Relaxed structures: HgZnSe2

Films of HgZnSe2 with (10-10) faces were cut to different thicknesses. Each has the bulk's composition, and bare surfaces. Indices refer to the conventional cell of the ordered crystal (P63mc). The in-plane lattice was held at the bulk's, and all atoms relaxed.

The (10-10) surface of HgZnSe2 (P63mc), 3.7 Å film, relaxed in PBE (GPAW):
8
Lattice="4.2202 0 0 0 13.9969 0 0 0 15.4411" pbc="T T F"
Se 2.11 12.647 6.384
Hg 0 0.154 6.863
Se 0 2.761 6.854
Zn 2.11 3.684 7.677
Zn 2.11 10.683 7.764
Hg 0 7.152 8.578
Se 0 9.76 8.587
Se 2.11 5.648 9.057

The (10-10) surface of HgZnSe2 (P63mc), 7.3 Å film, relaxed in PBE (GPAW):
16
Lattice="4.2202 0 0 0 13.9969 0 0 0 19.1028" pbc="T T F"
Se 2.11 12.876 6.075
Hg 0 0.108 7.187
Zn 2.11 10.84 7.237
Se 0 2.71 7.529
Se 0 9.718 7.904
Hg 0 7.119 8.325
Zn 2.11 3.293 8.65
Se 2.11 5.824 9.082
Se 0 12.823 10.021
Zn 0 10.291 10.453
Hg 2.11 0.12 10.778
Se 2.11 2.72 11.199
Se 2.11 9.709 11.574
Zn 0 3.841 11.866
Hg 2.11 7.107 11.916
Se 0 5.878 13.028

The (10-10) surface of HgZnSe2 (P63mc), 11.0 Å film, relaxed in PBE (GPAW):
24
Lattice="4.2202 0 0 0 13.9969 0 0 0 22.7645" pbc="T T F"
Se 2.11 12.976 6.056
Zn 2.11 10.941 7.201
Hg 0 0.149 7.251
Se 0 2.73 7.717
Se 0 9.809 7.881
Hg 0 7.212 8.232
Se 2.11 5.809 8.822
Zn 2.11 3.064 8.936
Se 0 12.987 10.007
Zn 0 10.563 10.382
Se 2.11 2.631 11.398
Hg 2.11 6.86 11.385
Se 2.11 9.63 11.366
Hg 2.11 13.858 11.38
Zn 0 3.564 12.383
Se 0 5.988 12.757
Zn 2.11 10.063 13.829
Se 2.11 12.808 13.942
Hg 0 0.213 14.532
Se 0 2.811 14.884
Se 0 9.729 15.048
Hg 0 7.148 15.514
Zn 2.11 3.942 15.564
Se 2.11 5.977 16.709
